Relaxed structures: InGa2Al3N6

In InGa2Al3N6, one Al atom in 9 (site 1 of 3) was replaced by Zn or Pb. All runs used one cell of 36 atoms, in which the atoms and the lattice relaxed.

Zn substituting for Al (site 1 of 3) in InGa2Al3N6 (P3m1), 1 in 9, spin-polarized, relaxed in PBEsol (VASP):
{"group": "P31m", "cell": {"a": 5.554, "c": 15.664}, "sites": [["Al", "2b", "1/3", "2/3", 0.8334], ["Al", "3c", 0, 0.6652, 0.9903], ["Al", "3c", 0, 0.6661, 0.6772], ["Ga", "1a", 0, 0, 0.1517], ["Ga", "1a", 0, 0, 0.5167], ["Ga", "2b", "1/3", "2/3", 0.1527], ["Ga", "2b", "1/3", "2/3", 0.5151], ["In", "3c", 0, 0.6676, 0.3317], ["N", "1a", 0, 0, 0.0277], ["N", "1a", 0, 0, 0.3922], ["N", "1a", 0, 0, 0.7043], ["N", "2b", "1/3", "2/3", 0.0294], ["N", "2b", "1/3", "2/3", 0.3912], ["N", "2b", "1/3", "2/3", 0.7111], ["N", "3c", 0, 0.6468, 0.8712], ["N", "3c", 0, 0.665, 0.554], ["N", "3c", 0, 0.6672, 0.1944], ["Zn", "1a", 0, 0, 0.8349]]}

Pb substituting for Al (site 1 of 3) in InGa2Al3N6 (P3m1), 1 in 9, spin-polarized, relaxed in PBEsol (VASP):
{"group": "P31m", "cell": {"a": 5.612, "c": 15.816}, "sites": [["Al", "2b", "1/3", "2/3", 0.8334], ["Al", "3c", 0, 0.6549, 0.9969], ["Al", "3c", 0, 0.6606, 0.6697], ["Ga", "1a", 0, 0, 0.153], ["Ga", "1a", 0, 0, 0.5136], ["Ga", "2b", "1/3", "2/3", 0.1575], ["Ga", "2b", "1/3", "2/3", 0.509], ["In", "3c", 0, 0.6698, 0.3326], ["N", "1a", 0, 0, 0.0262], ["N", "1a", 0, 0, 0.3914], ["N", "1a", 0, 0, 0.6938], ["N", "2b", "1/3", "2/3", 0.0349], ["N", "2b", "1/3", "2/3", 0.3876], ["N", "2b", "1/3", "2/3", 0.711], ["N", "3c", 0, 0.6071, 0.8782], ["N", "3c", 0, 0.6617, 0.5501], ["N", "3c", 0, 0.6693, 0.1949], ["Pb", "1a", 0, 0, 0.8375]]}
